Relaxed structures: Zn3V2O8

Hydrostatic pressure was applied to Zn3V2O8. The atoms and the lattice relaxed at each pressure.

Zn3V2O8 (P-1), relaxed in r2SCAN (our DFT code):
{"group": "P-1", "cell": {"a": 5.247, "b": 5.276, "c": 6.722, "alpha": 69.61, "beta": 87.64, "gamma": 67.2}, "sites": [["O", "2i", 0.12, 0.6978, 0.6629], ["O", "2i", 0.2371, 0.1986, 0.0133], ["O", "2i", 0.3226, 0.6126, 0.1714], ["O", "2i", 0.3999, 0.1652, 0.6162], ["V", "2i", 0.3651, 0.3609, 0.7814], ["Zn", "1a", 0, 0, 0], ["Zn", "2i", 0.276, 0.2319, 0.3126]]}

Zn3V2O8 (P-1), relaxed in LDA (CP2K):
{"group": "P-1", "cell": {"a": 5.199, "b": 5.208, "c": 6.645, "alpha": 86.98, "beta": 69.0, "gamma": 66.94}, "sites": [["O", "2i", 0.1663, 0.3995, 0.6153], ["O", "2i", 0.1977, 0.2385, 0.0169], ["O", "2i", 0.2942, 0.8763, 0.3392], ["O", "2i", 0.3877, 0.6826, 0.8288], ["V", "2i", 0.3619, 0.369, 0.7821], ["Zn", "1a", 0, 0, 0], ["Zn", "2i", 0.2293, 0.2696, 0.3159]]}

Zn3V2O8 (P-1), at 5 GPa, relaxed in r2SCAN (our DFT code):
{"group": "P-1", "cell": {"a": 5.144, "b": 5.147, "c": 6.601, "alpha": 84.71, "beta": 67.66, "gamma": 67.66}, "sites": [["O", "2i", 0.1672, 0.3931, 0.6195], ["O", "2i", 0.2053, 0.2366, 0.0211], ["O", "2i", 0.2791, 0.8587, 0.3444], ["O", "2i", 0.3866, 0.6952, 0.8207], ["V", "2i", 0.3693, 0.3745, 0.7797], ["Zn", "1a", 0, 0, 0], ["Zn", "2i", 0.213, 0.2583, 0.3288]]}

Zn3V2O8 (P-1), at 5 GPa, relaxed in PBEsol (our DFT code):
{"group": "P-1", "cell": {"a": 5.124, "b": 5.143, "c": 6.604, "alpha": 84.57, "beta": 67.5, "gamma": 67.52}, "sites": [["O", "2i", 0.167, 0.3938, 0.619], ["O", "2i", 0.2041, 0.237, 0.0221], ["O", "2i", 0.2777, 0.8587, 0.3448], ["O", "2i", 0.3875, 0.696, 0.8205], ["V", "2i", 0.3685, 0.3757, 0.7801], ["Zn", "1a", 0, 0, 0], ["Zn", "2i", 0.2125, 0.2569, 0.3297]]}

Zn3V2O8 (P-1), at 5 GPa, relaxed in HSE06 (our DFT code):
{"group": "P-1", "cell": {"a": 5.179, "b": 5.204, "c": 6.627, "alpha": 68.71, "beta": 86.01, "gamma": 67.29}, "sites": [["O", "2i", 0.133, 0.7074, 0.6586], ["O", "2i", 0.236, 0.2057, 0.015], ["O", "2i", 0.3158, 0.615, 0.1757], ["O", "2i", 0.3957, 0.1668, 0.6187], ["V", "2i", 0.3688, 0.366, 0.7796], ["Zn", "1a", 0, 0, 0], ["Zn", "2i", 0.2677, 0.2256, 0.3191]]}

Zn3V2O8 (P-1), at 5 GPa, relaxed in LDA (CP2K):
{"group": "P-1", "cell": {"a": 4.997, "b": 5.114, "c": 6.351, "alpha": 81.17, "beta": 69.18, "gamma": 68.22}, "sites": [["O", "2i", 0.2059, 0.6066, 0.6224], ["O", "2i", 0.2097, 0.7062, 0.1845], ["O", "2i", 0.233, 0.2385, 0.9699], ["O", "2i", 0.3915, 0.157, 0.3492], ["V", "2i", 0.1546, 0.3859, 0.2192], ["Zn", "1a", 0, 0, 0], ["Zn", "2i", 0.4626, 0.7586, 0.3516]]}

Zn3V2O8 (P-1), at 10 GPa, relaxed in r2SCAN (our DFT code):
{"group": "P-1", "cell": {"a": 4.836, "b": 5.2, "c": 6.322, "alpha": 81.65, "beta": 68.91, "gamma": 67.15}, "sites": [["O", "2i", 0.1796, 0.5932, 0.6011], ["O", "2i", 0.2247, 0.2473, 0.982], ["O", "2i", 0.2247, 0.7105, 0.1788], ["O", "2i", 0.4757, 0.1475, 0.3208], ["V", "2i", 0.1888, 0.3876, 0.2197], ["Zn", "1a", 0, 0, 0], ["Zn", "2i", 0.4697, 0.7675, 0.3623]]}

Zn3V2O8 (P-1), at 10 GPa, relaxed in PBEsol (VASP):
{"group": "P-1", "cell": {"a": 4.799, "b": 5.228, "c": 6.275, "alpha": 82.15, "beta": 69.03, "gamma": 66.88}, "sites": [["O", "2i", 0.1763, 0.5895, 0.5948], ["O", "2i", 0.2241, 0.2481, 0.9849], ["O", "2i", 0.2285, 0.7115, 0.177], ["O", "2i", 0.4943, 0.1443, 0.3176], ["V", "2i", 0.1958, 0.3886, 0.2224], ["Zn", "1a", 0, 0, 0], ["Zn", "2i", 0.4713, 0.77, 0.3631]]}

Zn3V2O8 (P-1), at 10 GPa, relaxed in LDA (CP2K):
{"group": "P-1", "cell": {"a": 4.743, "b": 5.213, "c": 6.176, "alpha": 82.69, "beta": 68.79, "gamma": 66.78}, "sites": [["O", "2i", 0.1768, 0.582, 0.5878], ["O", "2i", 0.2213, 0.2487, 0.9906], ["O", "2i", 0.2326, 0.7121, 0.1739], ["O", "2i", 0.4899, 0.8601, 0.6853], ["V", "2i", 0.2023, 0.3896, 0.2271], ["Zn", "1a", 0, 0, 0], ["Zn", "2i", 0.4713, 0.7724, 0.3624]]}

Zn3V2O8 (P-1), at 15 GPa, relaxed in r2SCAN (our DFT code):
{"group": "P-1", "cell": {"a": 4.753, "b": 5.203, "c": 6.21, "alpha": 82.51, "beta": 68.85, "gamma": 66.44}, "sites": [["O", "2i", 0.1736, 0.5879, 0.5929], ["O", "2i", 0.2244, 0.2492, 0.9865], ["O", "2i", 0.2283, 0.7141, 0.177], ["O", "2i", 0.4927, 0.8579, 0.6853], ["V", "2i", 0.2014, 0.3893, 0.2229], ["Zn", "1a", 0, 0, 0], ["Zn", "2i", 0.4682, 0.7731, 0.3654]]}

Zn3V2O8 (P-1), at 15 GPa, relaxed in PBEsol (our DFT code):
{"group": "P-1", "cell": {"a": 4.729, "b": 5.208, "c": 6.17, "alpha": 82.93, "beta": 68.84, "gamma": 66.33}, "sites": [["O", "2i", 0.1744, 0.5842, 0.5872], ["O", "2i", 0.2237, 0.2492, 0.9909], ["O", "2i", 0.2296, 0.7153, 0.1764], ["O", "2i", 0.4809, 0.8609, 0.6868], ["V", "2i", 0.2049, 0.3903, 0.2276], ["Zn", "1a", 0, 0, 0], ["Zn", "2i", 0.4701, 0.7746, 0.3636]]}

Zn3V2O8 (P-1), at 15 GPa, relaxed in HSE06 (our DFT code):
{"group": "P-1", "cell": {"a": 4.778, "b": 5.184, "c": 6.274, "alpha": 82.15, "beta": 68.89, "gamma": 66.63}, "sites": [["O", "2i", 0.1731, 0.5927, 0.599], ["O", "2i", 0.2234, 0.7102, 0.1804], ["O", "2i", 0.2272, 0.249, 0.9858], ["O", "2i", 0.4916, 0.1459, 0.3164], ["V", "2i", 0.1956, 0.3871, 0.221], ["Zn", "1a", 0, 0, 0], ["Zn", "2i", 0.4687, 0.7698, 0.3644]]}

Zn3V2O8 (P-1), at 15 GPa, relaxed in LDA (CP2K):
{"group": "P-1", "cell": {"a": 4.695, "b": 5.203, "c": 6.084, "alpha": 83.4, "beta": 68.6, "gamma": 66.32}, "sites": [["O", "2i", 0.1764, 0.5779, 0.5819], ["O", "2i", 0.2216, 0.2497, 0.9943], ["O", "2i", 0.2332, 0.7148, 0.1732], ["O", "2i", 0.4707, 0.8636, 0.688], ["V", "2i", 0.2095, 0.3912, 0.2314], ["Zn", "1a", 0, 0, 0], ["Zn", "2i", 0.4703, 0.7765, 0.3621]]}
